Eu2Mn12Co5 (R-3m)

The starting structure is that of Ce2Fe12Co5 (R-3m), with Ce replaced by Eu, and Fe replaced by Mn.

VASP relaxed the atoms and the lattice in PBE+U, with PBE PAW potentials (Mn_pv, Co, Eu), a 520 eV cutoff, Gaussian smearing of 0.1 eV, U = 6 eV on Eu f and 4×4×4 k-points along the computed cell's own vectors. The spins are collinear and spin–orbit coupling is left out, so no moment has an orbital part. An atom's moment is the part within a sphere round it, so the atoms' moments needn't add up to the cell's. In a test, such moments on V to Ni lay typically 0.2 to 0.4 μB from measured ordered moments. In a test, a search of spin orders like the one below ended with antiparallel spins for three in four known antiferromagnets, and with parallel ones for seven in eight ferromagnets.

Computing times, on virtual CPUs of a shared Intel Xeon server
Method | k-points | Work | Runs | Total CPU time
PBE+U (VASP) | 4×4×4 | 1 cell of 19 atoms, relaxed | 5 | 26 h
A total includes any relaxation, mostly from another method's geometry, and further runs for band edges, spin states, other properties or references, whose cells and meshes can differ.

The PBE+U formation energy is against the pure elements, each relaxed by the same method, and has no fitted corrections. In a test on known compounds, such values lay typically 0.05 eV per atom from measured enthalpies, and over 0.18 in one case of ten.

The crystal is trigonal (R-3m). Its 19-atom cell in POSCAR format:
Eu2Mn12Co5
1.0
4.3541 2.5139 3.9732
-4.3541 2.5139 3.9732
0 -5.0277 3.9732
Mn Co Eu
12 5 2
Direct
0.2656 0 0.7344
0.7344 0.2656 0
0 0.7344 0.2656
0.2656 0.7344 0
0 0.2656 0.7344
0.7344 0 0.2656
0.3494 0.8809 0.3494
0.3494 0.3494 0.8809
0.8809 0.3494 0.3494
0.6506 0.1191 0.6506
0.6506 0.6506 0.1191
0.1191 0.6506 0.6506
0 0.5 0
0 0 0.5
0.5 0 0
0.9001 0.9001 0.9001
0.0999 0.0999 0.0999
0.6484 0.6484 0.6484
0.3516 0.3516 0.3516

Spin moments in μB, in the same order of atoms:
PBE+U: 1.40 1.40 1.40 1.40 1.40 1.40 −2.94 −2.94 −2.94 −2.94 −2.94 −2.94 −0.01 −0.01 −0.01 −1.04 −1.04 6.66 6.66

Net spin moment of the 19-atom cell: PBE+U gives 2.66 μB
Formation energy: PBE+U gives 0.185 eV/atom
Volume: PBE+U gives 13.73 Å³ per atom

In PBE+U the state given has antiparallel spins that don't cancel, and no gap or one of under 0.1 eV. Its spins started with sizes of 4 μB on Mn, 2.5 μB on Co and 7 μB on Eu. The crystal was first relaxed from a start with the spin of Eu opposed to those of the 3d metals, and one other pattern of signs was then tried at that geometry. The first state is the one given. The other had antiparallel spins that don't cancel, with a net moment of 24.02 μB for this cell, and lay 20 meV per atom of Co, Eu or Mn above it. An order that wasn't tried may lie lower. The relaxation kept the symmetry of the atoms and their starting spins. Any distortions of under 0.02 Å were then averaged out.

As the formation energy is positive, the crystal is unstable against its elements in this method.